Y4IrTe3 (Cmmm)

This crystal was built from Y4IrTe3 (Cmmm) by rearranging the Te and Ir atoms into a pattern of space group Imma.

Method
Structure relaxed by r2SCAN in the program VASP. Relaxed separately: PBEsol (Quantum ESPRESSO) and the machine-learned potential PET-OMAD-S.

Computing times, on virtual CPUs of a shared Intel Xeon server
Method | k-points | One run
r2SCAN (VASP) | 5×5×5 | not given
r2SCAN (GPAW) | 5×5×5 | 68 min on 8 CPUs
PBEsol (Quantum ESPRESSO) | 5×5×5 | not given
OFR2 (VASP) | 5×5×5 | not given
PET-OMAD-S | n/a | under 1 s on 1 CPU
One run is the wall time to compute the 16-atom cell from scratch, at fixed geometry with those k-points, plus any analysis of its bands, orbitals and charges, which differs between methods.

The density of states is a broadened average over interpolated bands, and can be 20% or more from the value at the Fermi level itself.

Properties
Formation energy (eV/atom): r2SCAN gives −1.432, PBEsol gives −1.220, PET-OMAD-S gives −1.223
Volume per atom (Å³): r2SCAN gives 28.71, PBEsol gives 27.40, PET-OMAD-S gives 27.19
Bulk modulus (GPa): PET-OMAD-S gives 66
Density of states within 0.4 eV of E_F (states/eV per atom): r2SCAN gives 0.62, PBEsol gives 0.61

It has no band gap in r2SCAN.

Stability
At 0 K, PET-OMAD-S finds no imaginary vibration at the zone centre.

Structure
data_Y4IrTe3
_symmetry_space_group_name_H-M 'Cmmm'
_symmetry_Int_Tables_number 65
_cell_length_a 8.843
_cell_length_b 12.31
_cell_length_c 4.219
_cell_angle_alpha 90
_cell_angle_beta 90
_cell_angle_gamma 90
loop_
_atom_site_label
_atom_site_fract_x
_atom_site_fract_y
_atom_site_fract_z
Y1 0 0.2265 0.5
Y2 0.2094 0 0
Te1 0.25 0.25 0
Te2 0 0.5 0.5
Ir1 0 0 0.5